Relaxed structures: Pt3Cu

Films of Pt3Cu with (11-20) faces were cut to different thicknesses. Each has the bulk's composition, and bare surfaces. Indices refer to the conventional cell of the ordered crystal (R-3m). On the cubic axes of the simpler crystal in which Cu and Pt aren't told apart, (11-20) is of the type {110}. The in-plane lattice was held at the bulk's, and all atoms relaxed.

Pt3Cu (R-3m), relaxed in r2SCAN:
{"group": "R-3m", "cell": {"a": 2.738, "c": 26.749}, "sites": [["Cu", "3b", 0, 0, 0.5], ["Pt", "3a", 0, 0, 0], ["Pt", "6c", 0, 0, 0.2449]]}

The (11-20) surface of Pt3Cu (R-3m), 4.1 Å film, relaxed in r2SCAN:
12
Lattice="9.0558 0.0026 0 -0.8291 4.6691 0 0 0 15.7244" pbc="T T F"
Cu 4.528 0.001 6.633
Pt 2.094 1.241 6.574
Pt -0.415 2.335 6.552
Pt 6.133 3.431 6.574
Pt 0 0 7.862
Pt 6.489 1.077 7.862
Cu 4.113 2.336 7.862
Pt 1.738 3.595 7.862
Cu 4.528 0.001 9.092
Pt 2.094 1.241 9.15
Pt 6.133 3.431 9.15
Pt -0.415 2.335 9.172

The (11-20) surface of Pt3Cu (R-3m), 4.1 Å film, relaxed in PBEsol:
12
Lattice="8.9952 -0.0004 0 -0.8251 4.6464 0 0 0 15.7244" pbc="T T F"
Cu 4.498 0 6.64
Pt 2.071 1.224 6.573
Pt -0.413 2.323 6.552
Pt 6.099 3.422 6.573
Pt 0 0 7.862
Pt 6.458 1.082 7.862
Cu 4.085 2.323 7.862
Pt 1.712 3.564 7.862
Cu 4.498 0 9.084
Pt 2.071 1.224 9.151
Pt -0.413 2.323 9.173
Pt 6.099 3.422 9.151

The (11-20) surface of Pt3Cu (R-3m), 5.4 Å film, relaxed in r2SCAN:
16
Lattice="9.0558 0.0026 0 -0.8291 4.6691 0 0 0 17.0867" pbc="T T F"
Pt 2.141 1.164 6.568
Pt -0.415 2.335 6.552
Pt 6.086 3.508 6.568
Cu 4.528 0.001 6.711
Pt 0 0 7.73
Pt 6.507 1.173 7.783
Cu 4.113 2.336 7.792
Pt 1.72 3.499 7.783
Cu 4.528 0.001 9.295
Pt 2.135 1.164 9.303
Pt 6.092 3.507 9.303
Pt -0.415 2.335 9.357
Cu 4.113 2.336 10.375
Pt 0 0 10.534
Pt 6.5 1.173 10.518
Pt 1.727 3.499 10.518

The (11-20) surface of Pt3Cu (R-3m), 5.4 Å film, relaxed in PBEsol:
16
Lattice="8.9952 -0.0004 0 -0.8251 4.6464 0 0 0 17.0867" pbc="T T F"
Pt 2.116 1.169 6.583
Pt -0.413 2.323 6.556
Pt 6.054 3.477 6.583
Cu 4.498 0 6.72
Pt 0 0 7.753
Pt 6.473 1.155 7.788
Cu 4.085 2.323 7.806
Pt 1.697 3.491 7.788
Cu 4.498 0 9.281
Pt 2.11 1.168 9.299
Pt -0.413 2.323 9.333
Pt 6.06 3.478 9.299
Cu 4.085 2.323 10.367
Pt 0 0 10.53
Pt 6.466 1.154 10.504
Pt 1.704 3.492 10.504

The (11-20) surface of Pt3Cu (R-3m), 6.8 Å film, relaxed in r2SCAN:
20
Lattice="9.0558 0.0026 0 -0.8291 4.6691 0 0 0 18.4489" pbc="T T F"
Pt 2.15 1.184 6.617
Pt -0.415 2.335 6.619
Pt 6.077 3.488 6.617
Cu 4.528 0.001 6.678
Pt 0 0 7.732
Pt 6.472 1.133 7.794
Cu 4.113 2.336 7.802
Pt 1.755 3.538 7.794
Cu 4.528 0.001 9.224
Pt 2.179 1.206 9.224
Pt -0.415 2.335 9.224
Pt 6.048 3.465 9.224
Cu 4.113 2.336 10.647
Pt 0 0 10.717
Pt 6.472 1.133 10.655
Pt 1.755 3.538 10.655
Cu 4.528 0.001 11.771
Pt 2.15 1.184 11.832
Pt -0.415 2.335 11.83
Pt 6.077 3.488 11.832

The (11-20) surface of Pt3Cu (R-3m), 6.8 Å film, relaxed in PBEsol:
20
Lattice="8.9952 -0.0004 0 -0.8251 4.6464 0 0 0 18.4489" pbc="T T F"
Pt 2.117 1.183 6.616
Pt -0.413 2.323 6.601
Pt 6.053 3.463 6.616
Cu 4.498 0 6.698
Pt 0 0 7.765
Pt 6.445 1.127 7.803
Cu 4.085 2.323 7.817
Pt 1.725 3.519 7.803
Cu 4.498 0 9.224
Pt 2.155 1.197 9.224
Pt -0.413 2.323 9.224
Pt 6.015 3.449 9.224
Pt 6.445 1.127 10.646
Cu 4.085 2.323 10.632
Pt 1.725 3.519 10.646
Pt 0 0 10.683
Cu 4.498 0 11.751
Pt 2.117 1.183 11.833
Pt -0.413 2.323 11.848
Pt 6.053 3.463 11.833

The (11-20) surface of Pt3Cu (R-3m), 8.2 Å film, relaxed in r2SCAN:
24
Lattice="9.0558 0.0026 0 -0.8291 4.6691 0 0 0 19.8111" pbc="T T F"
Pt 2.126 1.177 6.582
Pt -0.415 2.335 6.574
Pt 6.1 3.495 6.582
Cu 4.528 0.001 6.679
Pt 0 0 7.771
Pt 6.484 1.142 7.81
Cu 4.113 2.336 7.764
Pt 1.743 3.53 7.81
Cu 4.528 0.001 9.228
Pt 2.201 1.21 9.229
Pt 6.026 3.462 9.229
Pt -0.415 2.335 9.254
Pt 0 0 10.557
Pt 6.44 1.127 10.582
Cu 4.113 2.336 10.583
Pt 1.787 3.545 10.582
Cu 4.528 0.001 12.047
Pt 2.157 1.195 12.002
Pt -0.415 2.335 12.041
Pt 6.07 3.476 12.002
Cu 4.113 2.336 13.132
Pt 0 0 13.237
Pt 6.515 1.16 13.229
Pt 1.712 3.512 13.229

The (11-20) surface of Pt3Cu (R-3m), 8.2 Å film, relaxed in PBEsol:
24
Lattice="8.9952 -0.0004 0 -0.8251 4.6464 0 0 0 19.8111" pbc="T T F"
Pt 2.104 1.177 6.593
Pt -0.413 2.323 6.576
Pt 6.066 3.469 6.593
Cu 4.498 0 6.702
Pt 0 0 7.783
Pt 6.455 1.134 7.814
Cu 4.085 2.323 7.797
Pt 1.715 3.512 7.814
Cu 4.498 0 9.237
Pt 2.17 1.198 9.238
Pt 6 3.448 9.238
Pt -0.413 2.323 9.253
Pt 0 0 10.558
Pt 6.412 1.125 10.573
Cu 4.085 2.323 10.574
Pt 1.758 3.521 10.573
Cu 4.498 0 12.014
Pt 2.128 1.189 11.997
Pt -0.413 2.323 12.028
Pt 6.043 3.457 11.997
Cu 4.085 2.323 13.109
Pt 0 0 13.235
Pt 6.479 1.146 13.218
Pt 1.691 3.5 13.218
